Relaxed structures: TiCl3

The amount of Sn in a sheet of TiCl3 was varied, by putting it in place of one Ti atom in cells of 32 and 16 atoms. In each cell the atoms and the in-plane lattice relaxed.

A sheet of TiCl3, spin-polarized, relaxed in PBE (GPAW):
8
Lattice="3.0485 5.2802 0 -6.097 0 0 0 0 15.8092" pbc="T T F"
Cl -3.946 0 6.495
Cl -1.075 1.863 6.495
Cl 1.973 3.418 6.495
Ti -3.049 1.76 7.905
Ti 0 3.52 7.905
Cl -2.151 0 9.314
Cl 1.075 1.863 9.314
Cl -1.973 3.418 9.314

Sn substituting for Ti in a sheet of TiCl3, 12.5% Sn, spin-polarized, relaxed in PBE (GPAW):
32
Lattice="6.2631 10.848 0 -12.5262 0 0 0 0 15.8092" pbc="T T F"
Cl -10.231 0.033 6.536
Cl -7.426 2.003 6.5
Cl -0.801 2.084 6.467
Cl -10.385 3.588 6.487
Cl -4.536 3.688 6.467
Cl -0.816 5.429 6.5
Cl -7.309 5.484 6.487
Cl 2.037 7.2 6.487
Cl -4.307 7.395 6.536
Cl -7.416 8.84 6.5
Cl -1.119 8.844 6.536
Cl 2.206 10.499 6.467
Sn -3.132 1.808 7.905
Ti -9.395 1.903 7.905
Ti -6.407 3.699 7.905
Ti 0.144 3.699 7.905
Ti -6.346 7.184 7.905
Ti 0.083 7.184 7.905
Ti 3.132 8.874 7.905
Ti -3.132 9.04 7.905
Cl -8.558 0.033 9.273
Cl -11.364 2.003 9.309
Cl -5.462 2.084 9.342
Cl -8.404 3.588 9.322
Cl -1.727 3.688 9.342
Cl -5.447 5.429 9.309
Cl 1.046 5.484 9.322
Cl -8.3 7.2 9.322
Cl -1.956 7.395 9.273
Cl -5.144 8.844 9.273
Cl 1.153 8.84 9.309
Cl 4.058 10.499 9.342

Sn substituting for Ti in a sheet of TiCl3, 25% Sn, spin-polarized, relaxed in PBE (GPAW):
16
Lattice="-9.9505 -5.7449 0 3.18 -5.508 0 0 0 15.8092" pbc="T T F"
Cl -7.596 -8.955 6.421
Cl -4.587 -3.682 6.425
Cl -1.649 -1.986 6.454
Cl -4.475 -7.635 6.58
Cl -1.304 -5.822 6.584
Cl -7.376 -5.626 6.568
Ti -6.6 -7.482 7.905
Ti -6.46 -3.729 7.905
Sn -0.095 -3.727 7.905
Ti -3.547 -2.048 7.905
Cl -5.38 -9.083 9.241
Cl -5.669 -5.567 9.229
Cl -2.514 -3.726 9.225
Cl -8.374 -7.609 9.388
Cl -2.303 -7.64 9.384
Cl 0.636 -5.944 9.355
